Crystal record: LaPt2GeSi (Pmm2)

The starting structure is that of LaPt2Si2 (P4/nmm), with 1/2 of the Si replaced by Ge in one ordered arrangement.

Method
The geometry is from PBEsol (GPAW, 500 eV cutoff) under symmetry constraints. Single-point runs followed with r2SCAN (VASP). Values from the machine-learned potential PET-OMat-S follow a separate relaxation.

Computing times, on virtual CPUs of a shared server
Method | k-points | One run
PBEsol (GPAW) | 8×8×4 | 3.1 min on 8 CPUs
r2SCAN (VASP) | 8×8×4 | not given
PET-OMat-S | n/a | under 1 s on 1 CPU
One run is the wall time to compute the 10-atom cell from scratch, at fixed geometry with those k-points, plus any analysis of its bands, orbitals and charges, which differs between methods.

The density of states is a broadened average over interpolated bands, and can be 20% or more from the value at the Fermi level itself.

Structure
data_LaPt2GeSi
_symmetry_space_group_name_H-M 'Pmm2'
_symmetry_Int_Tables_number 25
_cell_length_a 4.321
_cell_length_b 4.324
_cell_length_c 9.91
_cell_angle_alpha 90
_cell_angle_beta 90
_cell_angle_gamma 90
loop_
_atom_site_label
_atom_site_fract_x
_atom_site_fract_y
_atom_site_fract_z
Si1 0 0 0.5019
Si2 0 0.5 0.87
Ge1 0.5 0.5 0.502
Ge2 0.5 0 0.1311
La1 0 0.5 0.2552
La2 0.5 0 0.7453
Pt1 0 0 0.9937
Pt2 0.5 0.5 0.9939
Pt3 0 0.5 0.6248
Pt4 0.5 0 0.3822

Stability
At 0 K, PET-OMat-S finds it unstable, with imaginary vibration in a supercell of 40 atoms (down to 29i cm⁻¹).

Properties
Method | Formation energy (eV/atom) | Volume per atom (Å³) | Bulk modulus (GPa) | Density of states at E_F (states/eV per atom)
PBEsol | −1.063 | 18.51 | n/a | 0.53
PET-OMat-S | −1.041 | 19.12 | 129 | n/a
r2SCAN | n/a | n/a | n/a | 0.47

It has no band gap in PBEsol.